Relaxed structures: AgCrTe2

Biaxial strain was applied to AgCrTe2 in the (0001) plane. Positive strain is tensile. Indices refer to the conventional cell of the ordered crystal (R3m). The atoms and the rest of the lattice relaxed, so that the only stress is the imposed one.

AgCrTe2 (R3m), spin-polarized, relaxed in PBE:
{"group": "R3m", "cell": {"a": 4.11, "c": 21.73}, "sites": [["Ag", "3a", 0, 0, 0.1433], ["Cr", "3a", 0, 0, 0.9988], ["Te", "3a", 0, 0, 0.2682], ["Te", "3a", 0, 0, 0.7337]]}

AgCrTe2 (R3m), +1% biaxial strain in the (0001) plane, spin-polarized, relaxed in PBE:
{"group": "R3m", "cell": {"a": 4.151, "c": 21.526}, "sites": [["Ag", "3a", 0, 0, 0.8575], ["Cr", "3a", 0, 0, 0.0011], ["Te", "3a", 0, 0, 0.2661], ["Te", "3a", 0, 0, 0.7313]]}

AgCrTe2 (R3m), +2% biaxial strain in the (0001) plane, spin-polarized, relaxed in PBE:
{"group": "R3m", "cell": {"a": 4.193, "c": 21.331}, "sites": [["Ag", "3a", 0, 0, 0.1417], ["Cr", "3a", 0, 0, 0.999], ["Te", "3a", 0, 0, 0.2692], ["Te", "3a", 0, 0, 0.7341]]}

AgCrTe2 (R3m), +3% biaxial strain in the (0001) plane, spin-polarized, relaxed in PBE:
{"group": "R3m", "cell": {"a": 4.234, "c": 21.161}, "sites": [["Ag", "3a", 0, 0, 0.8589], ["Cr", "3a", 0, 0, 0.001], ["Te", "3a", 0, 0, 0.2657], ["Te", "3a", 0, 0, 0.7304]]}

AgCrTe2 (R3m), +3% biaxial strain in the (0001) plane, other dimensions held, spin-polarized, relaxed in PBE:
{"group": "R3m", "cell": {"a": 4.234, "c": 21.73}, "sites": [["Ag", "3a", 0, 0, 0.8579], ["Cr", "3a", 0, 0, 0.001], ["Te", "3a", 0, 0, 0.2665], ["Te", "3a", 0, 0, 0.7305]]}
